Relaxed structures: La4N2S3

In La4N2S3, every S atom was replaced by O, Se or Te. Each began in the structure of La4N2S3, and the atoms and the lattice relaxed within its symmetry.

La4N2Se3 (Pnnm), held on the lattice of La4N2S3, relaxed in PBE:
{"group": "Pnnm", "cell": {"a": 6.805, "b": 15.594, "c": 4.082}, "sites": [["La", "4g", 0.2137, 0.5649, 0], ["La", "4g", 0.2287, 0.3469, 0.5], ["N", "4g", 0.1262, 0.4174, 0], ["Se", "2a", 0, 0, 0], ["Se", "4g", 0.2134, 0.7042, 0.5]]}
